Computed properties of NaLi2Ag3C6 (R32)

This crystal was built from LiAgC2 (P-6m2) by replacing 33.3% of the Li by Na in an ordered pattern.

How was it computed?
Our DFT code relaxed the cell in HSE06, with our DFT code's soft PAW datasets, plane waves to 420 eV, Gaussian smearing of 0.02 eV. A copy was also relaxed with r2SCAN (our DFT code) and r2SCAN+D3(BJ)-ATM+SOC (our DFT code).

Computing times, on virtual CPUs of a shared AMD EPYC server
Method | k-points | One run
HSE06 (our DFT code) | 5×5×5 | 62 s on 4 CPUs
r2SCAN (our DFT code) | 5×5×5 | 54 s on 1 CPU
MGGAC (VASP) | 5×5×5 | not given
r2SCAN+D3(BJ)-ATM+SOC (our DFT code) | 5×5×5 | 63 s on 2 CPUs
DD-RSH-CAM (VASP) | 3×3×3 | not given
One run is the wall time to compute the 12-atom cell from scratch, at fixed geometry with those k-points, plus any analysis of its bands, orbitals and charges, which differs between methods. One run of DD-RSH-CAM (VASP) leaves out the run for its permittivity.

The formation energy's elemental references include diamond-cubic C.

What does the calculation predict?
Property | HSE06 | r2SCAN | r2SCAN+D3(BJ)-ATM+SOC
Band gap (eV) | 2.83 | 1.89 | 1.78
Formation energy (eV/atom) | 0.362 | 0.309 | 0.342
Volume per atom (Å³) | 18.62 | 17.97 | 17.52
Harmonic-mean electron mass (m_e) | n/a | 0.377 | 0.366
Harmonic-mean hole mass (m_e) | n/a | 1.39 | 1.35

In HSE06 the gap is indirect. Local-orbital LDA in the program SIESTA disagrees on the formation energy, giving 0.641 eV/atom. The hybrid DD-RSH-CAM in the program VASP disagrees on the band gap, giving 4.09 eV.

What is known of its stability?
At 0 K, HSE06 finds no imaginary vibration at the zone centre, though the machine-learned potential PET-OMat-S+D3(BJ) finds almost no stiffness against one strain. In HSE06 it is unstable against its elements.

Where are the atoms?
The crystal is trigonal, R32 (No. 155, hexagonal axes), with a = 6.968 Å, c = 15.938 Å. Its sites are Na 3a (0, 0, 0); Li 6c (0, 0, 0.3300); C 18f (0.0063, 0.3664, 0.0387); Ag 9e (0, 0.3051, 1/2). Na has 6 C at 2.61 Å; Li has 6 C at 2.29 to 2.33 Å.